Relaxed structures from a DFT study of B on Y's site in YOF (R-3m)

They can include metastable forms and reference structures, such as a clean host or a free molecule. Learned potentials proposed many of the starting structures, and made any amorphous part.

A periodic cell (BF22O22Y21), relaxed in r2SCAN:
66
Lattice="7.5924 -6.5752 0 -7.5924 -2.1917 6.2998 -1.8981 -7.6711 -6.2998" pbc="T T T"
F 0.046 -8.852 -5.64
Y 3.791 -13.175 -4.613
Y -1.893 -9.861 -4.605
Y 1.902 -9.866 -4.548
O -1.905 -7.651 -4.311
O 3.778 -11.073 -3.962
O 1.858 -7.638 -3.962
O 1.963 -14.17 -3.912
O -0.043 -10.923 -3.896
B -1.898 -7.684 -2.69
O -1.928 -9.179 -2.421
O -0.591 -6.975 -2.401
O -3.203 -6.928 -2.39
O 1.962 -9.893 -2.327
O 5.671 -9.837 -2.325
O 0.046 -13.136 -2.2
O 3.788 -6.598 -2.244
Y 3.9 -11.026 -1.728
Y -3.816 -10.857 -1.744
Y 0.064 -10.881 -1.697
Y 1.83 -7.752 -1.722
Y -5.576 -7.72 -1.696
Y 5.671 -7.654 -1.73
Y -0.097 -4.418 -1.673
F -1.912 -11.746 -0.882
F 1.67 -5.621 -0.915
F 2.116 -12.132 -0.849
F -5.636 -11.993 -0.702
F 3.739 -8.854 -0.705
F -7.542 -8.796 -0.664
F -0.065 -2.208 -0.687
F -4.055 -8.951 -0.501
F 0.286 -8.952 -0.482
F -1.897 -5.183 -0.509
F -1.847 -14.06 0.589
F 5.585 -7.709 0.649
F 3.641 -4.378 0.645
F 0.035 -11.226 0.668
F -5.744 -7.575 0.724
F 0.132 -4.364 0.727
F -3.775 -11.072 0.819
F 2.012 -7.553 0.753
F -3.864 -4.372 0.803
F -1.91 -7.64 0.883
Y -7.582 -8.766 1.701
Y 3.769 -8.772 1.729
Y -1.888 -12.061 1.766
Y -3.765 -8.749 1.762
Y -0.036 -8.699 1.755
Y -5.715 -5.489 1.829
Y -1.91 -5.501 1.767
Y 1.913 -5.455 1.858
O -1.862 -9.881 2.294
O 1.829 -9.847 2.303
O 0.034 -6.53 2.338
O -1.844 -3.27 2.334
O -7.594 -6.669 2.433
O -3.831 -6.571 2.357
O -1.908 -5.464 4.048
O -3.834 -2.19 3.951
O -0.03 -8.719 4.063
O -5.729 -5.46 4.077
Y -3.815 -6.563 4.58
Y 0.008 -6.529 4.579
Y -5.725 -3.271 4.567
F -1.915 -7.637 5.662

A periodic cell (BF22O22Y21, charge +2), relaxed in r2SCAN:
66
Lattice="7.5924 -6.5752 0 -7.5924 -2.1917 6.2998 -1.8981 -7.6711 -6.2998" pbc="T T T"
F 0.036 -8.804 -5.676
Y 3.833 -13.097 -4.744
Y 1.9 -9.856 -4.585
Y -1.929 -9.837 -4.616
O -1.848 -7.581 -4.151
O 3.846 -10.952 -4.148
O 1.913 -7.682 -3.998
O -0.061 -10.843 -3.859
B -2.234 -7.745 -2.671
O 5.868 -9.902 -2.524
O -2.612 -9.136 -2.456
O 2.095 -9.923 -2.374
O -5.634 -9.827 -2.357
O -3.381 -6.764 -2.433
O -0.093 -6.496 -2.449
O 0.156 -13.179 -2.313
Y -3.805 -10.974 -1.874
Y -5.532 -7.678 -1.882
O -0.979 -7.547 -1.89
Y 4.029 -11.027 -1.843
Y 5.777 -7.683 -1.812
Y 0.281 -11.023 -1.682
Y 1.95 -7.753 -1.735
Y 0.062 -4.341 -1.641
F -1.819 -11.755 -0.97
F 2.147 -12.138 -0.833
F -5.632 -12.015 -0.758
F 3.933 -8.842 -0.786
F 1.899 -5.518 -0.836
F -7.515 -8.782 -0.748
F 0.002 -2.167 -0.715
F -1.782 -5.163 -0.6
F 0.467 -9.133 -0.476
F -5.397 -7.879 0.446
F -3.736 -10.765 0.533
F -1.695 -14.056 0.57
F 2.058 -7.564 0.649
F 5.733 -7.649 0.616
F 3.728 -4.313 0.633
F 0.09 -11.36 0.684
F -3.785 -4.37 0.655
F 0.217 -4.305 0.657
F -1.905 -7.694 0.802
Y -7.482 -8.881 1.538
Y -1.941 -11.96 1.569
Y 3.867 -8.737 1.641
Y 0.03 -8.682 1.681
Y -1.85 -5.539 1.656
Y -5.521 -5.379 1.689
Y 1.964 -5.436 1.727
Y -3.707 -8.733 1.795
O -1.819 -9.876 2.233
O 1.952 -9.814 2.222
F -7.294 -6.756 2.241
O 0.1 -6.523 2.239
O 3.92 -6.495 2.216
O -1.836 -3.348 2.186
O -3.779 -6.556 2.296
O -5.687 -5.433 3.944
O -3.731 -8.792 4.002
O 0.042 -8.723 3.968
O -1.844 -5.497 3.964
Y -3.766 -6.557 4.528
Y 0.076 -6.541 4.488
Y -5.656 -3.25 4.483
F -1.827 -7.613 5.584

A periodic cell (BF22O22Y21, charge +4), relaxed in r2SCAN:
66
Lattice="7.5924 -6.5752 0 -7.5924 -2.1917 6.2998 -1.8981 -7.6711 -6.2998" pbc="T T T"
F 0.044 -8.78 -5.688
Y 3.764 -13.073 -4.808
Y -1.858 -9.838 -4.676
Y 1.902 -9.843 -4.567
O 3.842 -10.971 -4.141
O -1.882 -7.532 -4.131
O 1.843 -7.645 -3.917
O -0.041 -10.819 -3.847
B -2.399 -7.732 -2.768
O 5.874 -9.883 -2.528
O -2.452 -9.143 -2.45
O -0.122 -7.01 -2.352
O -3.483 -6.854 -2.433
O 0.113 -13.155 -2.309
O 2.133 -9.941 -2.35
O -5.585 -9.81 -2.346
Y -3.816 -11.027 -1.819
Y 4.044 -11.011 -1.838
Y -5.622 -7.667 -1.849
O -1.213 -7.457 -1.781
Y 0.291 -11.02 -1.663
Y 2.125 -7.814 -1.656
Y 0.099 -4.212 -1.634
F 1.796 -5.573 -0.992
F -1.831 -11.705 -0.927
F 2.168 -12.137 -0.816
F -5.631 -12.021 -0.752
F 3.994 -8.864 -0.767
F -7.511 -8.777 -0.786
F -1.714 -5.227 -0.672
F 0.035 -2.144 -0.731
F 0.377 -9.062 -0.556
F -5.462 -7.875 0.487
F -1.66 -14.041 0.561
F -3.8 -10.767 0.585
F 2.083 -7.556 0.641
F 5.76 -7.625 0.612
F 0.236 -4.274 0.643
F 3.683 -4.33 0.601
F 0.109 -11.404 0.712
F -3.706 -4.377 0.675
F -1.917 -7.671 0.783
Y -7.485 -8.867 1.45
Y -1.956 -11.943 1.558
Y -1.841 -5.532 1.643
Y 0.038 -8.679 1.658
Y 3.902 -8.716 1.659
Y -5.501 -5.38 1.681
Y 1.947 -5.427 1.741
Y -3.704 -8.716 1.797
O -1.813 -9.858 2.206
O 1.987 -9.799 2.187
O 0.089 -6.517 2.221
O 3.893 -6.48 2.231
O -1.763 -3.278 2.247
O -3.766 -6.557 2.292
F -7.286 -6.88 2.398
O 0.068 -8.712 3.943
O -1.86 -5.48 3.947
O -5.668 -5.395 3.931
O -3.682 -8.793 4.004
Y -5.623 -3.229 4.442
Y -1.775 -9.85 4.464
Y -3.779 -6.553 4.515
Y 0.057 -6.539 4.471
F -1.821 -7.585 5.559

A periodic cell (BF22O22Y21, charge -2), relaxed in r2SCAN:
66
Lattice="7.5924 -6.5752 0 -7.5924 -2.1917 6.2998 -1.8981 -7.6711 -6.2998" pbc="T T T"
F -0.126 -8.687 -5.539
Y 1.949 -9.848 -4.569
Y 3.729 -13.103 -4.528
Y -1.89 -9.979 -4.518
O 3.844 -10.914 -4.053
O 0.1 -10.951 -4.04
O -1.884 -7.702 -3.717
O 3.504 -12.97 -2.394
O -1.898 -10.295 -2.389
B -1.892 -7.685 -2.383
O 0.324 -6.389 -2.395
O 0.01 -13.149 -2.284
O 1.97 -9.851 -2.311
O 5.692 -9.81 -2.304
Y 3.828 -10.963 -1.724
Y -3.82 -10.947 -1.736
Y 0.043 -10.94 -1.723
Y -5.677 -7.673 -1.732
Y 1.903 -7.665 -1.732
Y 5.695 -7.642 -1.735
Y -0.023 -4.378 -1.724
F -7.577 -8.757 -0.695
F -0.012 -2.191 -0.676
F -1.882 -12.237 -0.567
F -5.773 -12.027 -0.638
F 1.827 -12.031 -0.604
F -4.036 -8.865 -0.606
F 0.213 -8.87 -0.625
F 3.861 -8.702 -0.629
F 1.968 -5.4 -0.599
F -1.886 -5.204 -0.569
F -3.742 -10.99 0.642
F -0.06 -10.941 0.705
F -5.746 -7.62 0.74
F 1.899 -7.617 0.69
F -3.901 -4.363 0.686
F 0.066 -4.361 0.749
F 3.872 -4.379 0.704
F -1.886 -14.47 0.785
F 5.83 -7.583 0.763
F -1.911 -7.641 0.879
Y -1.896 -12.019 1.738
Y 3.759 -8.776 1.725
Y -3.764 -8.733 1.681
Y -0.048 -8.721 1.671
Y -1.932 -5.501 1.702
Y -5.738 -5.433 1.744
Y -7.494 -8.713 1.773
Y 1.915 -5.476 1.761
O -5.631 -9.89 2.226
O -1.97 -3.299 2.22
O -1.912 -9.85 2.306
O 1.843 -9.828 2.291
O 3.773 -6.618 2.257
O -7.628 -6.516 2.271
O -3.852 -6.536 2.303
O 0.011 -6.535 2.318
O -3.791 -8.742 4.002
O -0.018 -8.743 4.009
O -1.933 -5.47 4.017
O -5.718 -5.441 4.019
O -3.84 -2.22 3.968
Y -3.827 -6.566 4.554
Y -0.006 -6.556 4.566
Y -5.732 -3.257 4.564
F -1.916 -7.648 5.594

A periodic cell (BF22O22Y21, charge -1, atomic moments summing to 0.6 μB), relaxed in r2SCAN:
66
Lattice="7.5924 -6.5752 0 -7.5924 -2.1917 6.2998 -1.8981 -7.6711 -6.2998" pbc="T T T"
F -0.072 -8.76 -5.592
Y 3.768 -13.135 -4.671
Y 1.906 -9.871 -4.561
Y -1.889 -9.936 -4.492
O 0.086 -10.966 -3.988
O 3.763 -11.017 -4.025
O -1.908 -7.679 -3.969
O 1.875 -7.726 -4.027
O 2.016 -14.185 -3.872
B -1.913 -7.001 -2.716
O -1.881 -10.099 -2.34
O -5.738 -9.895 -2.299
O 1.961 -9.834 -2.29
O 5.671 -9.821 -2.346
O -0.646 -6.631 -2.298
O -3.161 -6.533 -2.345
O 0.005 -13.169 -2.233
Y 1.868 -7.634 -1.761
Y -3.775 -10.944 -1.721
Y 0.02 -10.91 -1.716
Y 3.864 -10.916 -1.701
Y -5.689 -7.752 -1.674
Y 5.707 -7.676 -1.743
Y -0.037 -4.421 -1.738
F 2.114 -12.185 -0.898
F 3.804 -8.745 -0.674
F 1.734 -5.565 -0.66
F -0.048 -2.241 -0.685
F -5.73 -12.072 -0.645
F -1.919 -12.104 -0.618
F -7.527 -8.762 -0.648
F -3.975 -8.83 -0.613
F 0.214 -8.792 -0.59
F -1.886 -5.042 -0.461
F 0.074 -11.044 0.628
F 3.745 -4.482 0.632
F -1.883 -14.318 0.691
F -3.801 -10.978 0.718
F 5.71 -7.651 0.702
F -5.728 -7.591 0.706
F -3.966 -4.339 0.717
F -1.913 -7.635 0.846
F 2.016 -7.601 0.792
F 0.109 -4.353 0.82
Y -1.928 -12.04 1.716
Y -7.484 -8.697 1.746
Y -3.78 -8.721 1.727
Y -0.024 -8.723 1.701
Y -1.9 -5.499 1.745
Y 3.774 -8.788 1.761
Y -5.729 -5.483 1.814
Y 1.92 -5.477 1.814
O -1.874 -9.864 2.27
O 1.839 -9.848 2.331
O 0.023 -6.558 2.33
O -7.68 -6.529 2.288
O -3.81 -6.531 2.308
O -1.952 -3.294 2.279
O -3.766 -8.793 4.022
O -1.923 -5.49 4.045
O -0.016 -8.739 4.053
O -5.732 -5.44 4.055
Y -3.866 -6.593 4.54
Y -0.018 -6.552 4.58
Y -5.735 -3.285 4.596
F -1.917 -7.663 5.624

A periodic cell (BF22O22Y21, charge +1, atomic moments summing to 0.8 μB), relaxed in r2SCAN:
66
Lattice="7.5924 -6.5752 0 -7.5924 -2.1917 6.2998 -1.8981 -7.6711 -6.2998" pbc="T T T"
F 0.029 -8.839 -5.617
Y 3.738 -13.141 -4.677
Y -1.884 -9.834 -4.629
Y 1.892 -9.863 -4.522
O -1.95 -7.58 -4.31
O 3.782 -11.064 -3.982
O 1.963 -14.185 -3.912
O 1.836 -7.646 -3.927
O -0.072 -10.89 -3.819
B -2.002 -7.538 -2.728
O -1.95 -8.964 -2.38
O -0.688 -6.968 -2.373
O -3.251 -6.819 -2.401
O 2.022 -9.928 -2.313
O 5.688 -9.836 -2.328
O 3.799 -6.627 -2.253
O 0.072 -13.181 -2.202
Y 3.939 -11.058 -1.731
Y -3.905 -10.961 -1.664
Y -5.592 -7.753 -1.697
Y 1.931 -7.798 -1.678
Y 5.686 -7.658 -1.739
Y 0.193 -10.994 -1.63
Y -0.065 -4.364 -1.645
F -1.889 -11.682 -0.976
F 1.67 -5.644 -0.945
F 2.126 -12.146 -0.817
F -5.69 -12.028 -0.669
F 3.767 -8.862 -0.678
F -7.545 -8.809 -0.676
F -0.055 -2.18 -0.683
F -4.027 -8.957 -0.538
F 0.275 -8.983 -0.525
F -1.852 -5.183 -0.499
F -1.829 -14.021 0.554
F 0.037 -11.295 0.681
F 5.602 -7.714 0.655
F -5.743 -7.6 0.713
F 2.005 -7.556 0.747
F 3.618 -4.391 0.663
F 0.18 -4.318 0.726
F -3.783 -11.085 0.789
F -3.824 -4.383 0.829
F -1.915 -7.631 0.854
Y -7.571 -8.773 1.645
Y -3.757 -8.76 1.738
Y 3.781 -8.776 1.738
Y -0.039 -8.696 1.724
Y -1.889 -12.071 1.774
Y -5.704 -5.504 1.826
Y -1.916 -5.5 1.77
Y 1.901 -5.455 1.858
O -1.861 -9.886 2.275
O 1.824 -9.856 2.28
O 0.022 -6.513 2.33
O -3.833 -6.593 2.363
O -1.784 -3.232 2.407
O -7.592 -6.731 2.47
O -0.033 -8.713 4.033
O -3.848 -2.221 3.954
O -5.731 -5.457 4.068
O -1.942 -5.483 4.058
Y -5.744 -3.268 4.548
Y -3.842 -6.6 4.58
Y -0.003 -6.537 4.567
F -1.923 -7.639 5.635

A periodic cell (BF22O22Y21, charge +3, atomic moments summing to 0.9 μB), relaxed in r2SCAN:
66
Lattice="7.5924 -6.5752 0 -7.5924 -2.1917 6.2998 -1.8981 -7.6711 -6.2998" pbc="T T T"
F 0.029 -8.798 -5.681
Y 3.803 -13.093 -4.776
Y -1.907 -9.845 -4.625
Y 1.907 -9.846 -4.583
O 3.845 -10.971 -4.141
O -1.851 -7.56 -4.085
O 1.877 -7.648 -3.948
O -0.045 -10.825 -3.849
B -2.352 -7.754 -2.692
O 5.886 -9.912 -2.543
O 2.122 -9.931 -2.357
O -5.608 -9.823 -2.361
O -2.522 -9.147 -2.42
O -3.446 -6.817 -2.416
O -0.115 -6.723 -2.352
O 0.125 -13.163 -2.325
Y -3.802 -10.99 -1.855
Y -5.594 -7.675 -1.867
Y 4.033 -11.022 -1.833
Y 0.277 -11.018 -1.678
Y 2.086 -7.793 -1.69
O -1.169 -7.314 -1.748
Y 0.098 -4.275 -1.635
F -1.827 -11.75 -0.934
F 1.874 -5.548 -0.902
F 2.144 -12.141 -0.828
F -5.635 -12.017 -0.751
F 3.985 -8.853 -0.78
F -7.509 -8.782 -0.777
F 0.019 -2.167 -0.732
F 0.328 -9.029 -0.608
F -1.743 -5.156 -0.623
F -5.439 -7.868 0.458
F -1.664 -14.068 0.584
F -3.78 -10.766 0.556
F 2.063 -7.592 0.637
F 5.765 -7.633 0.622
F -3.755 -4.388 0.647
F 3.717 -4.326 0.624
F 0.102 -11.355 0.697
F 0.251 -4.284 0.653
F -1.924 -7.691 0.766
Y -7.487 -8.885 1.484
Y -1.953 -11.954 1.555
Y 0.037 -8.693 1.642
Y 3.889 -8.745 1.645
Y -1.847 -5.535 1.65
Y -5.513 -5.392 1.674
Y 1.957 -5.44 1.722
Y -3.703 -8.73 1.787
O -1.813 -9.873 2.212
O 1.967 -9.818 2.195
O 0.094 -6.531 2.217
O 3.909 -6.497 2.22
O -1.808 -3.335 2.202
F -7.281 -6.828 2.331
O -3.774 -6.563 2.298
O 0.06 -8.725 3.937
O -5.676 -5.424 3.934
O -3.689 -8.795 3.997
O -1.842 -5.492 3.955
Y -1.78 -9.87 4.467
Y -3.754 -6.553 4.528
Y 0.069 -6.544 4.472
Y -5.636 -3.245 4.456
F -1.811 -7.604 5.566

A periodic cell (BF22O22Y21, charge +4), relaxed in HSE06:
66
Lattice="7.5924 -6.5752 0 -7.5924 -2.1917 6.2998 -1.8981 -7.6711 -6.2998" pbc="T T T"
F 0.029 -8.778 -5.672
Y 3.733 -13.06 -4.816
Y -1.87 -9.841 -4.666
Y 1.897 -9.833 -4.551
O 3.837 -10.966 -4.154
O -1.897 -7.502 -4.103
O 1.844 -7.65 -3.913
O -0.046 -10.803 -3.826
B -2.46 -7.699 -2.798
O 5.875 -9.876 -2.539
O -3.509 -6.831 -2.46
O -5.575 -9.805 -2.356
O -2.411 -9.078 -2.42
O 0.107 -13.159 -2.317
O 2.147 -9.952 -2.348
O -0.184 -7.184 -2.261
Y 4.054 -11.016 -1.854
Y -5.632 -7.666 -1.861
Y -3.821 -11.033 -1.828
Y 0.311 -11.038 -1.656
Y 2.157 -7.834 -1.665
O -1.243 -7.549 -1.747
Y 0.098 -4.166 -1.623
F 1.73 -5.608 -1.073
F -1.824 -11.673 -0.953
F 2.176 -12.148 -0.822
F -5.628 -12.012 -0.757
F 4.013 -8.856 -0.772
F -7.506 -8.784 -0.784
F -1.685 -5.266 -0.709
F 0.029 -2.119 -0.731
F 0.391 -9.101 -0.537
F -5.458 -7.881 0.481
F -1.637 -14.025 0.567
F -3.793 -10.743 0.572
F 5.768 -7.611 0.63
F 2.086 -7.545 0.629
F 0.256 -4.255 0.64
F 3.651 -4.333 0.588
F 0.11 -11.454 0.739
F -3.693 -4.378 0.664
F -1.916 -7.661 0.798
Y -7.461 -8.876 1.438
Y -1.971 -11.929 1.557
Y 0.043 -8.671 1.66
Y 3.912 -8.708 1.664
Y -1.841 -5.517 1.651
Y -5.487 -5.363 1.689
Y -3.702 -8.711 1.797
Y 1.939 -5.428 1.753
O -1.807 -9.851 2.209
O 1.998 -9.789 2.19
O 0.086 -6.512 2.225
O 3.88 -6.477 2.227
O -3.769 -6.549 2.294
O -1.753 -3.277 2.251
F -7.262 -6.94 2.459
O 0.072 -8.704 3.929
O -1.861 -5.481 3.944
O -5.664 -5.377 3.927
O -3.674 -8.785 3.996
Y -1.773 -9.838 4.448
Y -5.615 -3.213 4.43
Y -3.775 -6.549 4.498
Y 0.054 -6.536 4.465
F -1.818 -7.58 5.56

A periodic cell (BF22O22Y21, charge +3, net moment 1 μB), relaxed in HSE06:
66
Lattice="7.5924 -6.5752 0 -7.5924 -2.1917 6.2998 -1.8981 -7.6711 -6.2998" pbc="T T T"
F 0.032 -8.79 -5.668
Y 3.791 -13.099 -4.772
Y -1.913 -9.847 -4.612
Y 1.906 -9.846 -4.561
O 3.848 -10.971 -4.136
O -1.862 -7.569 -4.107
O 1.873 -7.659 -3.936
O -0.037 -10.826 -3.839
B -2.372 -7.77 -2.735
O 5.888 -9.907 -2.538
O -2.542 -9.154 -2.466
O -3.461 -6.839 -2.456
O -5.608 -9.82 -2.367
O -0.166 -6.737 -2.358
O 0.127 -13.171 -2.322
O 2.131 -9.934 -2.349
Y -3.799 -10.986 -1.874
Y -5.596 -7.68 -1.882
Y 4.044 -11.021 -1.849
O -1.183 -7.314 -1.772
Y 0.298 -11.025 -1.676
Y 2.104 -7.801 -1.691
Y 0.101 -4.252 -1.622
F -1.816 -11.73 -0.954
F 1.863 -5.546 -0.928
F 2.153 -12.153 -0.849
F -5.624 -12.014 -0.763
F 3.985 -8.851 -0.79
F -7.507 -8.792 -0.762
F 0.022 -2.164 -0.735
F 0.346 -9.044 -0.593
F -1.746 -5.14 -0.617
F -5.419 -7.885 0.463
F -1.665 -14.057 0.581
F -3.767 -10.761 0.563
F 2.067 -7.588 0.631
F 5.76 -7.639 0.625
F 3.708 -4.318 0.629
F 0.107 -11.352 0.715
F -3.775 -4.388 0.658
F 0.258 -4.277 0.651
F -1.922 -7.684 0.822
Y -7.483 -8.896 1.485
Y -1.955 -11.951 1.562
Y 0.036 -8.687 1.655
Y 3.89 -8.742 1.654
Y -1.854 -5.536 1.664
Y -5.509 -5.382 1.697
Y 1.957 -5.437 1.737
Y -3.703 -8.729 1.802
O -1.811 -9.875 2.218
O 1.971 -9.81 2.205
O 0.097 -6.528 2.221
O 3.892 -6.499 2.211
O -1.814 -3.345 2.196
F -7.268 -6.849 2.336
O -3.778 -6.557 2.306
O 0.061 -8.72 3.935
O -5.673 -5.408 3.939
O -3.68 -8.79 4
O -1.839 -5.493 3.953
Y -5.63 -3.236 4.445
Y -1.777 -9.868 4.455
Y -3.753 -6.545 4.519
Y 0.066 -6.544 4.46
F -1.811 -7.602 5.581

A periodic cell (BF22O22Y21, charge +2), relaxed in HSE06:
66
Lattice="7.5924 -6.5752 0 -7.5924 -2.1917 6.2998 -1.8981 -7.6711 -6.2998" pbc="T T T"
F 0.035 -8.806 -5.667
Y 3.827 -13.1 -4.743
Y 1.901 -9.857 -4.572
Y -1.934 -9.839 -4.612
O -1.858 -7.586 -4.157
O 3.849 -10.957 -4.141
O 1.908 -7.683 -3.992
O -0.062 -10.839 -3.845
B -2.237 -7.747 -2.691
O 5.871 -9.903 -2.526
O -2.606 -9.136 -2.474
O -3.386 -6.775 -2.455
O -0.105 -6.505 -2.454
O 2.099 -9.925 -2.374
O -5.629 -9.823 -2.362
O 0.151 -13.177 -2.32
Y -3.801 -10.97 -1.883
Y -5.543 -7.677 -1.885
O -0.985 -7.538 -1.911
Y 4.037 -11.026 -1.848
Y 0.295 -11.026 -1.679
Y 1.955 -7.756 -1.739
Y 0.059 -4.342 -1.636
F -1.815 -11.749 -0.978
F 2.159 -12.142 -0.841
F -5.628 -12.013 -0.763
F 3.939 -8.84 -0.792
F 1.897 -5.519 -0.848
F -7.519 -8.789 -0.746
F 0.001 -2.169 -0.724
F -1.784 -5.159 -0.6
F 0.461 -9.131 -0.484
F -5.389 -7.883 0.446
F -3.734 -10.76 0.537
F -1.697 -14.056 0.58
F 5.731 -7.649 0.619
F 3.72 -4.31 0.642
F 0.092 -11.362 0.698
F 2.062 -7.563 0.656
F -3.789 -4.367 0.669
F 0.221 -4.301 0.663
F -1.907 -7.691 0.824
Y -7.488 -8.895 1.54
Y -1.942 -11.957 1.579
Y 3.868 -8.734 1.649
Y 0.032 -8.684 1.679
Y -1.848 -5.536 1.662
Y -5.518 -5.371 1.703
Y 1.96 -5.434 1.734
Y -3.704 -8.733 1.8
O -1.819 -9.874 2.239
O 1.955 -9.809 2.229
F -7.289 -6.767 2.242
O 0.099 -6.527 2.243
O 3.916 -6.491 2.222
O -1.838 -3.348 2.191
O -3.779 -6.555 2.301
O -5.691 -5.432 3.942
O -3.727 -8.79 3.994
O 0.043 -8.724 3.956
O -1.843 -5.494 3.956
Y -1.813 -9.874 4.48
Y -3.763 -6.552 4.522
Y 0.074 -6.543 4.479
Y -5.654 -3.249 4.475
F -1.83 -7.612 5.584

A periodic cell (BF22O22Y21, charge +1, net moment 1 μB), relaxed in HSE06:
66
Lattice="7.5924 -6.5752 0 -7.5924 -2.1917 6.2998 -1.8981 -7.6711 -6.2998" pbc="T T T"
F 0.023 -8.841 -5.605
Y 3.723 -13.137 -4.678
Y -1.878 -9.835 -4.62
Y 1.889 -9.864 -4.507
O -1.961 -7.563 -4.349
O 3.782 -11.057 -3.992
O 1.963 -14.195 -3.904
O 1.842 -7.658 -3.925
O -0.064 -10.893 -3.809
B -1.994 -7.488 -2.792
O -1.891 -8.9 -2.392
O -0.679 -6.962 -2.425
O -3.244 -6.795 -2.447
O 2.025 -9.935 -2.309
O 5.688 -9.837 -2.328
O 0.075 -13.19 -2.193
Y 3.947 -11.06 -1.757
Y 5.682 -7.662 -1.751
Y -3.941 -10.999 -1.661
Y -5.587 -7.769 -1.702
Y 1.933 -7.81 -1.689
Y -0.069 -4.358 -1.653
Y 0.216 -11.012 -1.625
F -1.892 -11.646 -1.022
F 1.646 -5.662 -0.979
F 2.153 -12.163 -0.838
F -5.695 -12.042 -0.674
F 3.761 -8.863 -0.684
F -7.55 -8.82 -0.663
F -0.053 -2.187 -0.677
F -4.018 -8.974 -0.549
F 0.307 -9.003 -0.501
F -1.854 -5.166 -0.491
F -1.837 -13.994 0.532
F 0.036 -11.299 0.678
F 5.594 -7.726 0.652
F -5.737 -7.605 0.719
F 3.599 -4.396 0.663
F 0.186 -4.315 0.734
F -3.787 -11.09 0.796
F 2.009 -7.547 0.764
F -1.914 -7.624 0.924
F -3.823 -4.374 0.861
Y -7.565 -8.769 1.66
Y 3.779 -8.776 1.749
Y -0.039 -8.69 1.741
Y -1.887 -12.069 1.78
Y -3.758 -8.763 1.75
Y -5.71 -5.504 1.847
Y -1.922 -5.497 1.789
Y 1.901 -5.454 1.886
O -1.859 -9.89 2.28
O 1.818 -9.855 2.294
O 0.024 -6.508 2.341
O -3.844 -6.597 2.365
O -1.775 -3.222 2.431
O -7.59 -6.716 2.46
O -3.79 -8.821 4.039
O -0.04 -8.713 4.035
O -3.86 -2.226 3.962
O -5.734 -5.456 4.07
O -1.952 -5.502 4.059
Y -5.754 -3.269 4.54
Y -3.851 -6.613 4.566
Y -0.003 -6.544 4.562
F -1.934 -7.647 5.644

A periodic cell (BF22O22Y21), relaxed in HSE06:
66
Lattice="7.5924 -6.5752 0 -7.5924 -2.1917 6.2998 -1.8981 -7.6711 -6.2998" pbc="T T T"
F 0.047 -8.852 -5.635
Y 3.794 -13.176 -4.615
Y -1.891 -9.855 -4.605
Y 1.902 -9.866 -4.536
O -1.906 -7.648 -4.321
O 3.777 -11.079 -3.958
O 1.853 -7.637 -3.951
O 1.968 -14.167 -3.902
O -0.044 -10.918 -3.884
B -1.899 -7.677 -2.718
O -1.929 -9.167 -2.445
O -0.598 -6.968 -2.423
O -3.199 -6.921 -2.413
O 1.964 -9.894 -2.328
O 5.673 -9.836 -2.329
O 0.044 -13.137 -2.204
Y 3.91 -11.026 -1.734
Y -3.825 -10.857 -1.748
Y 0.075 -10.882 -1.695
Y 1.838 -7.76 -1.723
Y -5.585 -7.731 -1.698
Y 5.673 -7.655 -1.738
Y -0.101 -4.419 -1.676
F 2.135 -12.143 -0.861
F -1.912 -11.734 -0.899
F 1.666 -5.628 -0.928
F -5.639 -11.998 -0.704
F 3.744 -8.854 -0.704
F -7.546 -8.8 -0.67
F -0.066 -2.205 -0.693
F -4.059 -8.954 -0.504
F 0.291 -8.952 -0.483
F -1.896 -5.179 -0.508
F -1.849 -14.054 0.588
F 3.635 -4.379 0.65
F 0.037 -11.233 0.676
F 5.584 -7.708 0.653
F -5.748 -7.574 0.732
F 0.138 -4.361 0.735
F -3.776 -11.075 0.831
F 2.014 -7.548 0.767
F -3.866 -4.371 0.82
F -1.911 -7.638 0.913
Y -7.587 -8.768 1.699
Y 3.769 -8.771 1.739
Y -1.888 -12.063 1.775
Y -3.767 -8.748 1.768
Y -0.037 -8.698 1.764
Y -5.717 -5.492 1.84
Y -1.91 -5.497 1.777
Y 1.914 -5.451 1.871
O -1.863 -9.883 2.301
O 1.828 -9.847 2.31
O 0.035 -6.528 2.347
O -1.838 -3.264 2.341
O -7.595 -6.676 2.438
O -3.832 -6.572 2.364
O -3.838 -2.195 3.947
O -3.801 -8.793 4.046
O -1.91 -5.464 4.041
O -0.031 -8.718 4.055
O -5.728 -5.46 4.071
Y -3.815 -6.566 4.572
Y 0.004 -6.529 4.571
Y -5.728 -3.274 4.559
F -1.918 -7.636 5.658
